Relaxed structures: Ge

One point defect at a time was put into pure Ge: Ge vacancy (site 1 of 2); Ge interstitial; Li interstitial. The perfect cell has 32 atoms. Its lattice was held, and the atoms relaxed.

A neutral Ge vacancy (site 1 of 2) in Ge (P63/mmc), 32-atom cell, relaxed in PBE (GPAW):
{"group": "P3m1", "cell": {"a": 8.147, "c": 13.345}, "sites": [["Ge", "1a", 0, 0, 0.1583], ["Ge", "1a", 0, 0, 0.3478], ["Ge", "1b", "1/3", "2/3", 0.0946], ["Ge", "1b", "1/3", "2/3", 0.5656], ["Ge", "1b", "1/3", "2/3", 0.9075], ["Ge", "1c", "2/3", "1/3", 0.6543], ["Ge", "1c", "2/3", "1/3", 0.8437], ["Ge", "3d", 0.0009, 0.5004, 0.1616], ["Ge", "3d", 0.0206, 0.5103, 0.3524], ["Ge", "3d", 0.1682, 0.3364, 0.8418], ["Ge", "3d", 0.1711, 0.3421, 0.6497], ["Ge", "3d", 0.3312, 0.1656, 0.5933], ["Ge", "3d", 0.333, 0.1665, 0.0954], ["Ge", "3d", 0.333, 0.1665, 0.9061], ["Ge", "3d", 0.3359, 0.1679, 0.4068]]}

A neutral Ge vacancy (site 1 of 2) in Ge (P63/mmc), 32-atom cell, relaxed in PBEsol (VASP):
{"group": "P3m1", "cell": {"a": 8.054, "c": 13.193}, "sites": [["Ge", "1a", 0, 0, 0.1603], ["Ge", "1a", 0, 0, 0.35], ["Ge", "1b", "1/3", "2/3", 0.0944], ["Ge", "1b", "1/3", "2/3", 0.5559], ["Ge", "1b", "1/3", "2/3", 0.9076], ["Ge", "1c", "2/3", "1/3", 0.6541], ["Ge", "1c", "2/3", "1/3", 0.8433], ["Ge", "3d", 0.0024, 0.5012, 0.1634], ["Ge", "3d", 0.0322, 0.5161, 0.3556], ["Ge", "3d", 0.1682, 0.3365, 0.8403], ["Ge", "3d", 0.1727, 0.3453, 0.6484], ["Ge", "3d", 0.3305, 0.1653, 0.5924], ["Ge", "3d", 0.3325, 0.1663, 0.9069], ["Ge", "3d", 0.3333, 0.1667, 0.0968], ["Ge", "3d", 0.3389, 0.1695, 0.4055]]}

A neutral Ge interstitial in Ge (P63/mmc), 32-atom cell, spin-polarized, relaxed in PBE (GPAW):
{"group": "P-6m2", "cell": {"a": 8.147, "c": 13.345}, "sites": [["Ge", "1b", 0, 0, 0.5], ["Ge", "2g", 0, 0, 0.0939], ["Ge", "2h", "1/3", "2/3", 0.1458], ["Ge", "2h", "1/3", "2/3", 0.3308], ["Ge", "2i", "2/3", "1/3", 0.4065], ["Ge", "6n", 0.1716, 0.3431, 0.4044], ["Ge", "6n", 0.3317, 0.1659, 0.1567], ["Ge", "6n", 0.3353, 0.1676, 0.3438], ["Ge", "6n", 0.5022, 0.0043, 0.0939]]}

A neutral Ge interstitial in Ge (P63/mmc), 32-atom cell, spin-polarized, relaxed in PBEsol (VASP):
{"group": "P-6m2", "cell": {"a": 8.054, "c": 13.193}, "sites": [["Ge", "1b", 0, 0, 0.5], ["Ge", "2g", 0, 0, 0.0938], ["Ge", "2h", "1/3", "2/3", 0.1441], ["Ge", "2h", "1/3", "2/3", 0.329], ["Ge", "2i", "2/3", "1/3", 0.4066], ["Ge", "6n", 0.1723, 0.3447, 0.4042], ["Ge", "6n", 0.3314, 0.1657, 0.1571], ["Ge", "6n", 0.3351, 0.1676, 0.3442], ["Ge", "6n", 0.5026, 0.0051, 0.0939]]}

A neutral Li interstitial in Ge (P63/mmc), 32-atom cell, relaxed in PBE (GPAW):
{"group": "P-6m2", "cell": {"a": 8.147, "c": 13.345}, "sites": [["Ge", "2g", 0, 0, 0.0944], ["Ge", "2h", "1/3", "2/3", 0.1523], ["Ge", "2h", "1/3", "2/3", 0.3386], ["Ge", "2i", "2/3", "1/3", 0.4058], ["Ge", "6n", 0.1689, 0.3378, 0.404], ["Ge", "6n", 0.3325, 0.1663, 0.1559], ["Ge", "6n", 0.3347, 0.1674, 0.3423], ["Ge", "6n", 0.5009, 0.0018, 0.0944], ["Li", "1b", 0, 0, 0.5]]}

A neutral Li interstitial in Ge (P63/mmc), 32-atom cell, relaxed in PBEsol (VASP):
{"group": "P-6m2", "cell": {"a": 8.054, "c": 13.193}, "sites": [["Ge", "2g", 0, 0, 0.0941], ["Ge", "2h", "1/3", "2/3", 0.1519], ["Ge", "2h", "1/3", "2/3", 0.338], ["Ge", "2i", "2/3", "1/3", 0.4061], ["Ge", "6n", 0.1693, 0.3387, 0.4042], ["Ge", "6n", 0.3324, 0.1662, 0.1562], ["Ge", "6n", 0.3346, 0.1673, 0.3426], ["Ge", "6n", 0.501, 0.0021, 0.0943], ["Li", "1b", 0, 0, 0.5]]}
